Computed properties of Yb4S3O (Pm-3m)

This crystal was built from YbTe (Fm-3m) by replacing Te by S, then replacing S by O, then replacing 75% of the O by S in an ordered pattern.

Method
The geometry is from PBE (our DFT code, 420 eV cutoff) under symmetry constraints. Single-point runs followed with the hybrid HSE06 (VASP). Values from the machine-learned potential MACE-MPA-0 follow a separate relaxation.

Computing times, on virtual CPUs of a shared Intel Xeon (Granite Rapids) server
Method | k-points | One run
PBE (our DFT code) | 5×5×5 | 32 s on 1 CPU
revTPSS (VASP) | 5×5×5 | not given
HSE06 (VASP) | 3×3×3 | not given
MACE-MPA-0 | n/a | under 1 s on 1 CPU
One run is the wall time to compute the 8-atom cell from scratch, at fixed geometry with those k-points, plus any analysis of its bands, orbitals and charges, which differs between methods.

A machine-learned potential finds that this structure, once disturbed, distorts and gains at least 17 meV per atom. The formation energy's elemental references include the S8 molecule. HSE06: The 4f electrons are frozen in the core as in Yb2+, so there are no 4f levels or moments. PBE (VASP): With the Yb_2 pseudopotential, volumes can be far from those in all-electron runs with the same functional: YbO's is 5% smaller and YbF2's over 10% smaller, while YbS's is 4% larger.

Structure
Cubic, Pm-3m (No. 221), with a = 5.428 Å
O 1a (0, 0, 0)
S 3c (0, 1/2, 1/2)
Yb 1b (1/2, 1/2, 1/2), 3d (0, 0, 1/2)

Properties
Band gap (eV): PBE gives 0.00, HSE06 gives 3.13
Formation energy (eV/atom): PBE gives −2.154, MACE-MPA-0 gives −2.259
Volume per atom (Å³): PBE gives 19.99, MACE-MPA-0 gives 20.40
Bulk modulus (GPa): PBE gives 68, MACE-MPA-0 gives 64

It has no band gap in PBE. In VASP, PBE gives a band gap of 2.11 eV and a volume per atom of 20.63 Å³.

Stability
At 0 K, PBE finds it unstable, with imaginary vibration at the zone centre (down to 121i cm⁻¹).